Relaxed structures: Pb2AlBiO6

In Pb2AlBiO6 at 4 GPa, every Al atom was replaced by Ti or Fe. Each began in the structure of Pb2AlBiO6, and the atoms and the lattice relaxed at 4 GPa within its symmetry.

Pb2AlBiO6 (Fm-3m), at 4 GPa, relaxed in PBEsol (VASP):
{"group": "Fm-3m", "cell": {"a": 7.922}, "sites": [["Al", "4a", 0, 0, 0], ["Bi", "4b", 0, 0, 0.5], ["O", "24e", 0, 0, 0.2387], ["Pb", "8c", 0.25, 0.25, 0.25]]}

Pb2AlBiO6 (Fm-3m), at 4 GPa, relaxed in r2SCAN+rVV10 (VASP):
{"group": "Fm-3m", "cell": {"a": 7.902}, "sites": [["Al", "4a", 0, 0, 0], ["Bi", "4b", 0, 0, 0.5], ["O", "24e", 0, 0, 0.2383], ["Pb", "8c", 0.25, 0.25, 0.25]]}

Pb2AlBiO6 (Fm-3m), at 4 GPa, relaxed in PBE (CP2K):
{"group": "Fm-3m", "cell": {"a": 8.075}, "sites": [["Al", "4a", 0, 0, 0], ["Bi", "4b", 0, 0, 0.5], ["O", "24e", 0, 0, 0.2368], ["Pb", "8c", 0.25, 0.25, 0.25]]}

Pb2TiBiO6 (Fm-3m), at 4 GPa, relaxed in PBEsol (VASP):
{"group": "Fm-3m", "cell": {"a": 8.166}, "sites": [["Bi", "4b", 0, 0, 0.5], ["O", "24e", 0, 0, 0.2359], ["Pb", "8c", 0.25, 0.25, 0.25], ["Ti", "4a", 0, 0, 0]]}

Pb2TiBiO6 (Fm-3m), at 4 GPa, relaxed in r2SCAN+rVV10 (VASP):
{"group": "Fm-3m", "cell": {"a": 8.165}, "sites": [["Bi", "4b", 0, 0, 0.5], ["O", "24e", 0, 0, 0.2362], ["Pb", "8c", 0.25, 0.25, 0.25], ["Ti", "4a", 0, 0, 0]]}

Pb2TiBiO6 (Fm-3m), at 4 GPa, relaxed in PBE (CP2K):
{"group": "Fm-3m", "cell": {"a": 8.299}, "sites": [["Bi", "4b", 0, 0, 0.5], ["O", "24e", 0, 0, 0.2345], ["Pb", "8c", 0.25, 0.25, 0.25], ["Ti", "4a", 0, 0, 0]]}

Pb2FeBiO6 (Fm-3m), at 4 GPa, spin-polarized, relaxed in PBEsol (VASP):
{"group": "Fm-3m", "cell": {"a": 8.06}, "sites": [["Bi", "4b", 0, 0, 0.5], ["Fe", "4a", 0, 0, 0], ["O", "24e", 0, 0, 0.2291], ["Pb", "8c", 0.25, 0.25, 0.25]]}

Pb2FeBiO6 (Fm-3m), at 4 GPa, spin-polarized, relaxed in r2SCAN+rVV10 (VASP) (doubtful):
{"group": "Fm-3m", "cell": {"a": 8.05}, "sites": [["Bi", "4b", 0, 0, 0.5], ["Fe", "4a", 0, 0, 0], ["O", "24e", 0, 0, 0.2421], ["Pb", "8c", 0.25, 0.25, 0.25]]}

Pb2FeBiO6 (Fm-3m), at 4 GPa, spin-polarized, relaxed in PBE (CP2K):
{"group": "Fm-3m", "cell": {"a": 8.226}, "sites": [["Bi", "4b", 0, 0, 0.5], ["Fe", "4a", 0, 0, 0], ["O", "24e", 0, 0, 0.2265], ["Pb", "8c", 0.25, 0.25, 0.25]]}
